Tetragonal Li3Mn8O16 from first principles

The starting structure is Materials Project mp-1222562.

VASP relaxed the atoms and the lattice in PBE+U, with PBE PAW potentials (Li_sv, O, Mn_pv), a 520 eV cutoff, Gaussian smearing of 0.05 eV, U = 3.9 eV on Mn d and 4×4×3 k-points along the computed cell's own vectors. r2SCAN was run once at that geometry, with no U, from the same starting spins. The spins are collinear and spin–orbit coupling is left out, so no moment has an orbital part. An atom's moment is the part within a sphere round it, so the atoms' moments needn't add up to the cell's. In a test, such moments on V to Ni lay typically 0.2 to 0.4 μB from measured ordered moments. In a test, a search of spin orders like the one below ended with antiparallel spins for three in four known antiferromagnets, and with parallel ones for seven in eight ferromagnets.

Computing times, on virtual CPUs of a shared server
Method | k-points | Work | Runs | Total CPU time
PBE+U (VASP) | 4×4×3 | 1 cell of 27 atoms, relaxed | 6 | 4.1 h
r2SCAN (VASP) | 4×4×3 | 1 cell of 27 atoms, fixed geometry | 1 | 63 min
A total includes any relaxation, mostly from another method's geometry, and further runs for band edges, spin states, other properties or references, whose cells and meshes can differ.

A machine-learned potential finds that the relaxed structure, once disturbed, distorts and gains about 20 meV per atom or more. In a metal, r2SCAN tends to overstate moments. The PBE+U formation energy is against the pure elements, each relaxed by the same method but with no U on Mn. It includes the fitted corrections of Wang et al. (2021) that the Materials Project uses: −0.687 eV for each O and −1.668 eV for each Mn. In a test on known compounds, such values lay typically 0.05 eV per atom from measured enthalpies, and over 0.18 in one case of ten. It doesn't show whether the crystal is stable against other compounds.

The crystal is tetragonal, P-4m2 (No. 115), with a = 5.993 Å, c = 8.165 Å. These and the sites are of the conventional cell, and the computed one has 27 atoms.

Element | Site | Position | Spin moment in PBE+U (μB) | Spin moment in r2SCAN (μB)
Li | 1d | 0, 0, 1/2 | 0.00 | 0.00
Li | 2g | 0, 1/2, 0.2526 | 0.00 | 0.00
O | 4k | 0.2708, 1/2, 0.3895 | −0.08 | 0.00
O | 4j | 0, 0.2184, 0.1130 | −0.10 | −0.02
O | 4k | 1/2, 0.2103, 0.1378 | −0.18 | −0.07
O | 4j | 0.2682, 0, 0.3596 | −0.08 | 0.01
Mn | 4k | 1/2, 0.2496, 0.3760 | 3.73 | 3.52
Mn | 4j | 0.2506, 0, 0.1270 | 3.36 | 3.15

Net spin moment of the 27-atom cell: PBE+U gives 27.00 μB, r2SCAN gives 26.98 μB
Formation energy: PBE+U gives −1.986 eV/atom
Volume: PBE+U gives 10.86 Å³ per atom

In PBE+U the state given has parallel spins, and no gap or one of under 0.1 eV. Its spins started with sizes of 5 μB on Mn. The crystal was first relaxed from a start with parallel spins, and two other patterns of signs were then tried at that geometry. The first state is the one given. The nearest other had antiparallel spins that cancel, and lay 6 meV per atom of Mn above it. So small a difference leaves the true order open. The relaxation kept the symmetry of the atoms and their starting spins. Any distortions of under 0.02 Å were then averaged out.